Computed properties of CdHgOTe (P-4)

CdHgOTe was modelled from Cd2OTe (I-42d) by making a 2 + 2 superlattice of Cd and Hg (001) planes (on the ordered crystal's own axes).

Method
The geometry is from r2SCAN (VASP, 520 eV cutoff) under symmetry constraints. Values from PBEsol (GPAW) and the machine-learned potential SevenNet-l3i5 follow a separate relaxation.

Computing times, on virtual CPUs of a shared Intel Xeon server
Method | k-points | One run
r2SCAN (VASP) | 4×4×2 | not given
PBEsol (GPAW) | 4×4×2 | 3 min on 8 CPUs
HSE06 (VASP) | 2×2×1 | not given
SevenNet-l3i5 | n/a | 1.2 s on 1 CPU
One run is the wall time to compute the 16-atom cell from scratch, at fixed geometry with those k-points, plus any analysis of its bands, orbitals and charges, which differs between methods.

Optical values are for the mean permittivity over polarisations, from direct transitions, broadened by 0.1 eV or more, and lack excitons, local fields and phonons. They have a k-mesh of their own (6×6×4), which can leave them a few per cent off. In tests on known crystals, the index and extinction at 193 nm were typically 0.1 off, and at times 0.6.

Structure
The crystal is tetragonal, P-4 (No. 81), with a = 5.842 Å, c = 11.527 Å. Its sites are O 2g (0, 1/2, 0.2416), 1a (0, 0, 0), 1d (1/2, 1/2, 1/2); Hg 4h (0.330, 0.252, 0.6279); Cd 4h (0.157, 0.251, 0.1220); Te 2g (1/2, 0, 0.2438), 1c (1/2, 1/2, 0), 1b (0, 0, 1/2). Cd has 2 O at 2.20 to 2.23 and 2 Te at 2.85 Å; Hg has 2 O at 2.29 to 2.32 and 2 Te at 2.83 to 2.84 Å.

Stability
At 0 K, SevenNet-l3i5 finds no imaginary vibration in a supercell of 64 atoms.

Properties
Property | r2SCAN | PBEsol | SevenNet-l3i5
Formation energy (eV/atom) | −0.476 | −0.397 | −0.396
Volume per atom (Å³) | 24.59 | 23.86 | 25.16
Reflectance at 589 nm (%) | 32.1 | 34.1 | n/a
Refractive index at 589 nm | 2.87 | 3.07 | n/a
Extinction coefficient at 193 nm | 1.77 | 1.91 | n/a
Bulk modulus (GPa) | n/a | n/a | 59

It has no band gap in r2SCAN.